Monoclinic Hf3TaPd2Si4 from first principles

Hf3TaPd2Si4 was modelled from Hf2PdSi2 (Immm) by replacing 25% of the Hf by Ta in an ordered pattern.

The geometry is from r2SCAN (500 eV cutoff) under symmetry constraints. Values from the hybrid HSE06 and PBEsol follow a separate relaxation.

Computing times, on virtual CPUs of a shared AMD EPYC server
Method | k-points | One run
r2SCAN | 8×8×8 | 2.4 min on 2 CPUs
PBEsol | 8×8×8 | 3.8 min on 1 CPU
HSE06 | 8×8×8 | 2.6 min on 16 CPUs
One run is the wall time to compute the 10-atom cell from scratch, at fixed geometry with those k-points, plus any analysis of its bands, orbitals and charges, which differs between methods.

HSE06 tends to make a metal's bands too wide and its moments too large, so a GGA is often nearer to measurement. The density of states is a broadened average over interpolated bands, and can be 20% or more from the value at the Fermi level itself.

The crystal is monoclinic (Cm). Its primitive cell in JSON:
{"lattice_angstrom": [[1.9003, -2.6627, -3.9727], [-1.9003, -2.6627, 3.9727], [-5.6966, 2.6627, -3.9708]], "species": ["Si", "Si", "Si", "Si", "Pd", "Pd", "Ta", "Hf", "Hf", "Hf"], "fractional": [[0.7202, 0.7206, 0.9981], [0.7206, 0.2184, 0.5028], [0.2776, 0.2779, 0.9981], [0.2844, 0.7823, 0.5028], [0.9993, 0.7503, 0.7496], [0.0003, 0.2499, 0.2502], [0.6988, 0.1508, 0.8496], [0.7031, 0.6482, 0.3513], [0.298, 0.3534, 0.6514], [0.2977, 0.8483, 0.146]]}

At 0 K, r2SCAN finds no imaginary vibration at the zone centre. Its r2SCAN energy of mixing from Hf2PdSi2 and Ta2PdSi2 in the Immm structure is −3 meV/atom.

Property | Method and value
Formation energy (eV/atom) | r2SCAN gives −0.816, HSE06 gives −0.893, PBEsol gives −0.859
Volume per atom (Å³) | r2SCAN gives 16.07, HSE06 gives 16.10, PBEsol gives 15.85
Bulk modulus (GPa) | PBEsol gives 184
Density of states within 0.4 eV of E_F (states/eV per atom) | r2SCAN gives 0.44, HSE06 gives 0.36, PBEsol gives 0.47

It has no band gap in r2SCAN. It has none in HSE06 either.